Sc2SbPO6 (R3m)

This crystal was derived from YBiO3 (R3c) by replacing 50% of the Bi by Sb in an ordered pattern, then replacing Y by Sc, then replacing Bi by P.

How was it computed?
r2SCAN: meta-GGA DFT (VASP), gave the structure
HSE06: hybrid DFT (VASP), relaxed for itself
PBEsol: plane-wave DFT (VASP), relaxed for itself

Computing times, on virtual CPUs of a shared Intel Xeon server
Method | k-points | One run
r2SCAN (VASP) | 6×6×6 | 5.2 min on 1 CPU
PBEsol (VASP) | 6×6×6 | 3 min on 1 CPU
LAK (VASP) | 6×6×6 | 8.8 min on 1 CPU
B3LYP (VASP) | 3×3×3 | 4 min on 8 CPUs
HSE06 (VASP) | 3×3×3 | 4.2 min on 16 CPUs
One run is the wall time to compute the 10-atom cell from scratch, at fixed geometry with those k-points, plus any analysis of its bands, orbitals and charges, which differs between methods. Semilocal runs correct the energies, forces and stresses of HSE06 (VASP) for a coarse k-mesh, and a single run's time leaves them out.

Spin-orbit coupling is left out of the properties listed below, though the crystal holds Sb. The formation energy's elemental references include orthorhombic P. The HSE06 k-mesh is coarse, which can put its gap about 0.05 eV off.

What does the calculation predict?
Band gap (eV): r2SCAN gives 3.56, HSE06 gives 4.46, PBEsol gives 3.21
Formation energy (eV/atom): r2SCAN gives −2.685, HSE06 gives −2.598, PBEsol gives −2.543
Volume per atom (Å³): r2SCAN gives 14.62, HSE06 gives 14.65, PBEsol gives 14.39
Mean static permittivity: PBEsol gives 11.5
Bulk modulus (GPa): r2SCAN gives 92, PBEsol gives 90

In r2SCAN the gap is indirect; the valence edge is mainly O p and P p. The machine-learned potential SevenNet-0 disagrees on the bulk modulus, giving 63 GPa. TASK in the program GPAW has no result, as it didn't converge within the allowed steps.

What is known of its stability?
At 0 K, PBEsol finds no imaginary vibration at the zone centre.

Where are the atoms?
The crystal is trigonal (R3m). Its primitive cell in POSCAR format:
Sc2SbPO6
1.0
2.8907 1.669 5.0517
-2.8907 1.669 5.0517
0 -3.3379 5.0517
O Sc Sb P
6 2 1 1
Direct
0.1862 0.7361 0.7361
0.7361 0.7361 0.1862
0.7361 0.1862 0.7361
0.2401 0.2401 0.6645
0.6645 0.2401 0.2401
0.2401 0.6645 0.2401
0.9908 0.9908 0.9908
0.5037 0.5037 0.5037
0.7998 0.7998 0.7998
0.3251 0.3251 0.3251